Relaxed structures: Ag2BiGaO4

In Ag2BiGaO4, every Ag atom was replaced by Li, Cu or Au. Each began in the structure of Ag2BiGaO4, and the atoms and the lattice relaxed within its symmetry.

Ag2BiGaO4 (P-3m1), unstable to distortion according to a learned potential, relaxed in PBEsol (VASP):
{"group": "P-3m1", "cell": {"a": 3.234, "c": 12.882}, "sites": [["Ag", "2d", "1/3", "2/3", 0.2677], ["Bi", "1a", 0, 0, 0], ["Ga", "1b", 0, 0, 0.5], ["O", "2d", "1/3", "2/3", 0.1091], ["O", "2d", "1/3", "2/3", 0.4284]]}

Ag2BiGaO4 (P-3m1), unstable to distortion according to a learned potential, relaxed in LDA (SIESTA):
{"group": "P-3m1", "cell": {"a": 3.206, "c": 12.853}, "sites": [["Ag", "2d", "1/3", "2/3", 0.2684], ["Bi", "1a", 0, 0, 0], ["Ga", "1b", 0, 0, 0.5], ["O", "2d", "1/3", "2/3", 0.1104], ["O", "2d", "1/3", "2/3", 0.4287]]}

Li2BiGaO4 (P-3m1), unstable to distortion according to a learned potential, relaxed in PBEsol (VASP):
{"group": "P-3m1", "cell": {"a": 3.273, "c": 11.767}, "sites": [["Bi", "1a", 0, 0, 0], ["Ga", "1b", 0, 0, 0.5], ["Li", "2d", "1/3", "2/3", 0.2683], ["O", "2d", "1/3", "2/3", 0.1181], ["O", "2d", "1/3", "2/3", 0.4199]]}

Li2BiGaO4 (P-3m1), unstable to distortion according to a learned potential, relaxed in LDA (SIESTA):
{"group": "P-3m1", "cell": {"a": 3.267, "c": 11.715}, "sites": [["Bi", "1a", 0, 0, 0], ["Ga", "1b", 0, 0, 0.5], ["Li", "2d", "1/3", "2/3", 0.2688], ["O", "2d", "1/3", "2/3", 0.1185], ["O", "2d", "1/3", "2/3", 0.4206]]}

Cu2BiGaO4 (P-3m1), unstable to distortion according to a learned potential, relaxed in PBEsol (VASP):
{"group": "P-3m1", "cell": {"a": 3.254, "c": 11.906}, "sites": [["Bi", "1a", 0, 0, 0], ["Cu", "2d", "1/3", "2/3", 0.2695], ["Ga", "1b", 0, 0, 0.5], ["O", "2d", "1/3", "2/3", 0.1178], ["O", "2d", "1/3", "2/3", 0.4233]]}

Cu2BiGaO4 (P-3m1), unstable to distortion according to a learned potential, relaxed in LDA (SIESTA):
{"group": "P-3m1", "cell": {"a": 3.231, "c": 11.856}, "sites": [["Bi", "1a", 0, 0, 0], ["Cu", "2d", "1/3", "2/3", 0.2705], ["Ga", "1b", 0, 0, 0.5], ["O", "2d", "1/3", "2/3", 0.1193], ["O", "2d", "1/3", "2/3", 0.4238]]}

Au2BiGaO4 (P-3m1), unstable to distortion according to a learned potential, relaxed in PBEsol (VASP):
{"group": "P-3m1", "cell": {"a": 3.225, "c": 12.833}, "sites": [["Au", "2d", "1/3", "2/3", 0.2684], ["Bi", "1a", 0, 0, 0], ["Ga", "1b", 0, 0, 0.5], ["O", "2d", "1/3", "2/3", 0.1114], ["O", "2d", "1/3", "2/3", 0.4286]]}

Au2BiGaO4 (P-3m1), unstable to distortion according to a learned potential, relaxed in LDA (SIESTA):
{"group": "P-3m1", "cell": {"a": 3.182, "c": 12.867}, "sites": [["Au", "2d", "1/3", "2/3", 0.2692], ["Bi", "1a", 0, 0, 0], ["Ga", "1b", 0, 0, 0.5], ["O", "2d", "1/3", "2/3", 0.1131], ["O", "2d", "1/3", "2/3", 0.4289]]}

Au2BiGaO4 (P-3m1), held on the lattice of Ag2BiGaO4, relaxed in r2SCAN (VASP):
{"group": "P-3m1", "cell": {"a": 3.247, "c": 12.96}, "sites": [["Au", "2d", "1/3", "2/3", 0.2679], ["Bi", "1a", 0, 0, 0], ["Ga", "1b", 0, 0, 0.5], ["O", "2d", "1/3", "2/3", 0.1097], ["O", "2d", "1/3", "2/3", 0.4288]]}

Au2BiGaO4 (P-3m1), held on the lattice of Ag2BiGaO4, relaxed in PBEsol (VASP):
{"group": "P-3m1", "cell": {"a": 3.234, "c": 12.882}, "sites": [["Au", "2d", "1/3", "2/3", 0.2683], ["Bi", "1a", 0, 0, 0], ["Ga", "1b", 0, 0, 0.5], ["O", "2d", "1/3", "2/3", 0.1113], ["O", "2d", "1/3", "2/3", 0.4284]]}

Au2BiGaO4 (P-3m1), held on the lattice of Ag2BiGaO4, relaxed in LDA (SIESTA):
{"group": "P-3m1", "cell": {"a": 3.206, "c": 12.853}, "sites": [["Au", "2d", "1/3", "2/3", 0.269], ["Bi", "1a", 0, 0, 0], ["Ga", "1b", 0, 0, 0.5], ["O", "2d", "1/3", "2/3", 0.1123], ["O", "2d", "1/3", "2/3", 0.429]]}
